Relaxed structures: Ge5SiAsP5

Sheets with different numbers of layers were taken from layered Ge5SiAsP5, stacked as in the bulk. Each sheet stands free in vacuum, and its atoms and in-plane lattice relaxed.

A sheet of Ge5SiAsP5 (Cm), 1 layer, relaxed in PBE+D3(BJ):
12
Lattice="10.7466 -0.0093 0 -0.6087 3.5748 0 0 0 17.9695" pbc="T T F"
As 8.003 1.363 6.472
P 4.44 2.595 7.344
P 0.907 0.154 7.387
Ge 6.719 2.983 7.764
Ge 9.959 1.696 7.917
Ge 4.386 0.747 8.81
Ge 2.057 0.35 9.461
Si 6.682 2.977 10.173
Ge 9.808 1.67 10.381
P 5.726 0.975 10.764
P 1.316 2.063 10.909
P 8.498 3.286 11.481

A sheet of Ge5SiAsP5 (Cm), 2 layers, relaxed in PBE+D3(BJ):
24
Lattice="10.8312 -0.0057 0 -0.6123 3.596 0 0 0 24.0504" pbc="T T F"
As 8.069 1.374 6.416
P 0.903 0.154 7.323
P 4.477 2.612 7.292
Ge 6.766 3.002 7.689
Ge 10.038 1.709 7.856
Ge 4.417 0.752 8.753
Ge 2.068 0.352 9.393
Si 6.768 3.003 10.091
Ge 9.855 1.678 10.312
P 5.819 0.991 10.663
P 1.284 2.069 10.821
P 8.57 3.309 11.418
As 3.728 2.485 12.636
P 0.777 0.132 13.509
P 7.386 1.258 13.551
Ge 3.056 0.52 13.917
Ge 5.696 2.82 14.071
Ge 0.094 1.866 14.963
Ge 8.584 1.462 15.609
Si 3.017 0.514 16.318
Ge 5.569 2.798 16.527
P 1.454 2.098 16.909
P 7.832 3.184 17.052
P 4.853 0.826 17.604

A sheet of Ge5SiAsP5 (Cm), 3 layers, relaxed in PBE+D3(BJ):
36
Lattice="10.8629 -0.0048 0 -0.6138 3.6047 0 0 0 30.1314" pbc="T T F"
As 8.086 1.377 6.398
P 0.895 0.152 7.297
P 4.488 2.619 7.273
Ge 6.78 3.009 7.666
Ge 10.063 1.714 7.83
Ge 4.426 0.754 8.733
Ge 2.068 0.352 9.366
Si 6.785 3.01 10.067
Ge 9.878 1.682 10.286
P 5.839 0.994 10.638
P 1.278 2.072 10.792
P 8.592 3.318 11.39
As 3.739 2.491 12.57
P 0.774 0.132 13.447
P 7.402 1.261 13.487
Ge 3.059 0.521 13.84
Ge 5.71 2.827 14.01
Ge 0.086 1.869 14.898
Ge 8.602 1.465 15.544
Si 3.056 0.52 16.237
Ge 5.549 2.799 16.462
P 1.496 2.109 16.808
P 7.813 3.185 16.971
P 4.867 0.829 17.555
As 0.014 0.002 18.747
P 7.314 1.245 19.619
P 3.063 2.376 19.655
Ge 9.594 1.634 20.026
Ge 1.989 0.339 20.177
Ge 6.623 2.982 21.071
Ge 4.273 2.582 21.708
Si 9.554 1.627 22.426
Ge 1.864 0.317 22.632
P 7.991 3.215 23.016
P 4.132 0.704 23.15
P 0.533 1.945 23.707
